Relaxed structures: WAl4

A uniaxial stress strained WAl4 along [001]. Positive strain is tensile. The atoms and the rest of the lattice relaxed, so that the only stress is the imposed one.

WAl4 (Cm), -0.5% uniaxial strain along [001], relaxed in r2SCAN (VASP):
{"group": "Cm", "cell": {"a": 5.239, "b": 17.697, "c": 5.173, "beta": 99.62}, "sites": [["Al", "2a", 0.0053, 0.5, 0.1533], ["Al", "2a", 0.1477, 0, 0.5145], ["Al", "4b", 0.0238, 0.2504, 0.0709], ["Al", "4b", 0.1539, 0.4231, 0.691], ["Al", "4b", 0.1731, 0.1249, 0.8048], ["Al", "4b", 0.1934, 0.2662, 0.5802], ["Al", "4b", 0.3161, 0.3817, 0.2168], ["W", "2a", 0.491, 0.5, 0.9932], ["W", "4b", 0.33, 0.1365, 0.3289]]}

WAl4 (Cm), -0.5% uniaxial strain along [001], relaxed in PBEsol (GPAW):
{"group": "Cm", "cell": {"a": 5.25, "b": 17.723, "c": 5.182, "beta": 99.81}, "sites": [["Al", "2a", 0.0045, 0.5, 0.1526], ["Al", "2a", 0.1459, 0, 0.5134], ["Al", "4b", 0.0233, 0.2503, 0.0705], ["Al", "4b", 0.1569, 0.423, 0.6896], ["Al", "4b", 0.1789, 0.1241, 0.8061], ["Al", "4b", 0.1871, 0.2654, 0.5809], ["Al", "4b", 0.3157, 0.3816, 0.2169], ["W", "2a", 0.4918, 0.5, 0.994], ["W", "4b", 0.3294, 0.1366, 0.3291]]}

WAl4 (Cm), +0.5% uniaxial strain along [001], relaxed in r2SCAN (VASP):
{"group": "Cm", "cell": {"a": 5.237, "b": 17.659, "c": 5.225, "beta": 99.86}, "sites": [["Al", "2a", 0.005, 0.5, 0.1522], ["Al", "2a", 0.1482, 0, 0.5137], ["Al", "4b", 0.0237, 0.2503, 0.0722], ["Al", "4b", 0.156, 0.423, 0.6894], ["Al", "4b", 0.1751, 0.1247, 0.806], ["Al", "4b", 0.1907, 0.2658, 0.5803], ["Al", "4b", 0.3151, 0.3818, 0.2161], ["W", "2a", 0.4908, 0.5, 0.9929], ["W", "4b", 0.3298, 0.1364, 0.3297]]}

WAl4 (Cm), +0.5% uniaxial strain along [001], relaxed in PBEsol (GPAW):
{"group": "Cm", "cell": {"a": 5.246, "b": 17.68, "c": 5.234, "beta": 100.02}, "sites": [["Al", "2a", 0.0043, 0.5, 0.1518], ["Al", "2a", 0.1463, 0, 0.5124], ["Al", "4b", 0.0232, 0.2502, 0.0716], ["Al", "4b", 0.1587, 0.4228, 0.6884], ["Al", "4b", 0.1805, 0.1239, 0.8073], ["Al", "4b", 0.1851, 0.265, 0.5807], ["Al", "4b", 0.3148, 0.3817, 0.2164], ["W", "2a", 0.4916, 0.5, 0.9937], ["W", "4b", 0.329, 0.1365, 0.3298]]}

WAl4 (Cm), +1% uniaxial strain along [001], relaxed in r2SCAN (VASP):
{"group": "Cm", "cell": {"a": 5.236, "b": 17.64, "c": 5.251, "beta": 99.98}, "sites": [["Al", "2a", 0.3514, 0.5, 0.4868], ["Al", "2a", 0.4952, 0, 0.8484], ["Al", "4b", 0.1854, 0.1181, 0.7842], ["Al", "4b", 0.3105, 0.2344, 0.4196], ["Al", "4b", 0.3241, 0.3754, 0.1936], ["Al", "4b", 0.343, 0.0771, 0.3114], ["Al", "4b", 0.4763, 0.2498, 0.9269], ["W", "2a", 0.0093, 0, 0.0073], ["W", "4b", 0.1704, 0.3637, 0.67]]}

WAl4 (Cm), +1% uniaxial strain along [001], relaxed in PBEsol (GPAW):
{"group": "Cm", "cell": {"a": 5.245, "b": 17.66, "c": 5.26, "beta": 100.13}, "sites": [["Al", "2a", 0.3533, 0.5, 0.4881], ["Al", "2a", 0.4958, 0, 0.8487], ["Al", "4b", 0.1857, 0.1182, 0.7837], ["Al", "4b", 0.3161, 0.2352, 0.4194], ["Al", "4b", 0.3187, 0.3762, 0.1923], ["Al", "4b", 0.3404, 0.0773, 0.3121], ["Al", "4b", 0.4769, 0.2498, 0.9278], ["W", "2a", 0.0085, 0, 0.0064], ["W", "4b", 0.1711, 0.3636, 0.6699]]}

WAl4 (Cm), +1% uniaxial strain along [001], other dimensions held, relaxed in r2SCAN (VASP):
{"group": "Cm", "cell": {"a": 5.241, "b": 17.685, "c": 5.251, "beta": 99.9}, "sites": [["Al", "2a", 0.3517, 0.5, 0.487], ["Al", "2a", 0.4954, 0, 0.8485], ["Al", "4b", 0.1854, 0.1181, 0.7845], ["Al", "4b", 0.3108, 0.2345, 0.4194], ["Al", "4b", 0.3237, 0.3756, 0.1933], ["Al", "4b", 0.343, 0.077, 0.3117], ["Al", "4b", 0.4762, 0.2498, 0.9266], ["W", "2a", 0.0096, 0, 0.0076], ["W", "4b", 0.1702, 0.3636, 0.6698]]}

WAl4 (Cm), +1% uniaxial strain along [001], other dimensions held, relaxed in PBEsol (GPAW):
{"group": "Cm", "cell": {"a": 5.249, "b": 17.698, "c": 5.26, "beta": 99.99}, "sites": [["Al", "2a", 0.3537, 0.5, 0.4884], ["Al", "2a", 0.4961, 0, 0.8488], ["Al", "4b", 0.1856, 0.1182, 0.7841], ["Al", "4b", 0.3162, 0.2352, 0.4192], ["Al", "4b", 0.3185, 0.3763, 0.192], ["Al", "4b", 0.3405, 0.0772, 0.3124], ["Al", "4b", 0.4766, 0.2499, 0.9274], ["W", "2a", 0.0088, 0, 0.0067], ["W", "4b", 0.171, 0.3636, 0.6697]]}
